Relaxed structures: TbIr2B2

Films of TbIr2B2 with (010) faces were cut to different thicknesses. Each has the bulk's composition, and bare surfaces. The in-plane lattice was held at the bulk's, and all atoms relaxed.

TbIr2B2 (Fddd), spin-polarized, relaxed in PBEsol:
{"group": "Fddd", "origin": 2, "cell": {"a": 5.818, "b": 9.225, "c": 10.718}, "sites": [["B", "16f", 0.125, 0.3062, 0.125], ["Ir", "16g", 0.125, 0.125, 0.2527], ["Tb", "8b", 0.125, 0.125, 0.625]]}

TbIr2B2 (Fddd), spin-polarized, relaxed in r2SCAN:
{"group": "Fddd", "origin": 2, "cell": {"a": 5.829, "b": 9.299, "c": 10.803}, "sites": [["B", "16f", 0.125, 0.3048, 0.125], ["Ir", "16g", 0.125, 0.125, 0.2529], ["Tb", "8b", 0.125, 0.125, 0.625]]}

The (010) surface of TbIr2B2 (Fddd), 4.6 Å film, spin-polarized, relaxed in PBEsol:
10
Lattice="5.8185 0 0 -2.9092 5.3591 0 0 0 16.5764" pbc="T T F"
B -1.455 2.68 6.654
Tb 0 0 7.197
Ir 2.964 1.415 7.172
Ir -0.055 3.944 7.172
B 1.455 2.68 7.822
B 2.909 0 8.755
Ir 1.4 1.264 9.405
Tb -1.455 2.68 9.38
Ir 1.509 4.095 9.405
B 0 0 9.923

The (010) surface of TbIr2B2 (Fddd), 9.2 Å film, spin-polarized, relaxed in PBEsol:
20
Lattice="5.8185 0 0 -2.9092 5.3591 0 0 0 21.189" pbc="T T F"
B -1.455 2.68 6.635
Tb 0 0 7.147
Ir 2.952 1.42 7.182
Ir -0.043 3.939 7.182
B 1.455 2.68 7.766
B 2.909 0 8.734
Ir 1.43 1.304 9.441
Tb -1.455 2.68 9.396
Ir 1.48 4.055 9.441
B 0 0 10.082
B 1.455 2.68 11.106
Ir 0.025 1.376 11.748
Ir 2.884 3.983 11.748
Tb 2.909 0 11.793
B -1.455 2.68 12.454
B 0 0 13.423
Ir 4.321 1.259 14.007
Tb 1.455 2.68 14.042
Ir -1.412 4.1 14.007
B 2.909 0 14.554
